Relaxed structures: GeO2

The amount of F in GeO2 was varied, by putting it in place of one O atom in cells of 27 and 9 atoms. In each cell the atoms and the lattice relaxed.

F substituting for O in GeO2 (P3221), 5.56% F, relaxed in PBEsol:
27
Lattice="-5.0768 0.0391 -5.7508 2.4913 4.3361 -5.7393 2.5457 -4.3519 -5.7275" pbc="T T T"
Ge -1.162 -1.93 -14.319
F 0.395 1.763 -13.003
Ge -1.386 1.995 -12.406
O -1.909 0.387 -11.952
O 3.215 0.384 -11.952
O 1.248 -1.375 -10.993
O -1.357 3.034 -10.994
Ge -2.831 0.007 -10.475
Ge 2.289 -0.037 -10.504
O -1.254 -2.992 -10.036
O 1.21 1.276 -10.035
O 3.314 -0.406 -9.118
O -1.716 -0.31 -9.13
Ge -0.974 -1.85 -8.725
Ge 1.329 2.38 -8.664
O 2.995 2.646 -8.108
O -2.05 2.703 -8.067
O 0.609 -1.612 -8.004
O 3.086 -2.655 -7.166
O 0.488 1.745 -7.247
Ge -1.174 1.973 -6.721
Ge 1.429 -2.396 -6.636
O -1.789 0.387 -6.249
O 1.249 -1.408 -5.181
Ge -2.762 0.023 -4.824
O 1.214 1.301 -4.23
O -1.753 -0.382 -3.439
